Relaxed structures: SiO2

One point defect at a time was put into SiO2: O vacancy (site 2 of 3); O vacancy (site 3 of 3). The perfect cell has 36 atoms. Its lattice was held, and the atoms relaxed.

A neutral O vacancy (site 2 of 3) in SiO2 (Ima2), 36-atom cell, relaxed in PBEsol (VASP):
35
Lattice="0 8.645 0 -9.8213 0 0 -4.9107 -4.3225 7.7225" pbc="T T T"
Si -8.93 1.324 0.036
Si -5.772 1.346 0.032
Si -4.05 7.299 0.032
Si -0.891 7.321 0.036
O -7.349 0.934 0.058
O -2.473 7.711 0.058
O -9.821 0 0.334
O -4.911 0 0.3
O -9.175 2.476 1.147
O -5.406 2.48 1.148
O -10.468 6.169 1.147
O -4.415 6.164 1.148
Si -5.663 3.309 2.541
Si -4.159 5.336 2.541
Si -8.795 3.126 2.578
O -7.263 3.711 2.598
O -2.559 4.934 2.598
Si -10.848 5.519 2.578
O -9.821 4.322 2.888
O -10.592 -1.978 3.685
O -9.051 1.978 3.685
O -5.419 2.241 3.763
O -4.403 6.404 3.763
Si -4.075 -1.384 5.111
Si -10.762 -1.311 5.143
O -4.911 0 5.1
Si -8.88 1.311 5.143
Si -5.746 1.384 5.111
O -9.821 0 5.249
O -12.339 -0.939 5.295
O -7.304 0.939 5.295
O -10.312 -2.366 6.295
O -4.485 -2.367 6.338
O -9.331 2.366 6.295
O -5.336 2.367 6.338
